Relaxed structures: MoPt

Films of MoPt with (100) faces were cut to different thicknesses. Each has the bulk's composition, and bare surfaces. Indices refer to the conventional cell of the ordered crystal (Pmma). On the hexagonal axes of the simpler crystal in which Mo and Pt aren't told apart, (100) is of the type {0001}. The in-plane lattice was held at the bulk's, and all atoms relaxed.

The (100) surface of MoPt (Pmma), 6.7 Å film, relaxed in PBE (Quantum ESPRESSO):
6
Lattice="2.7464 0 0 0 4.962 0 0 0 17.4965" pbc="T T F"
Pt 1.373 1.618 6.531
Mo 0 4.208 6.571
Mo 0 0.802 8.748
Pt 1.373 3.283 8.748
Mo 0 4.208 10.925
Pt 1.373 1.618 10.966

The (100) surface of MoPt (Pmma), 11.2 Å film, relaxed in PBE (Quantum ESPRESSO):
10
Lattice="2.7464 0 0 0 4.962 0 0 0 21.993" pbc="T T F"
Pt 1.373 1.614 6.522
Mo 0 4.189 6.575
Mo 0 0.81 8.707
Pt 1.373 3.302 8.76
Pt 1.373 1.671 10.996
Mo 0 4.159 10.996
Pt 1.373 3.302 13.233
Mo 0 0.81 13.286
Mo 0 4.189 15.418
Pt 1.373 1.614 15.471
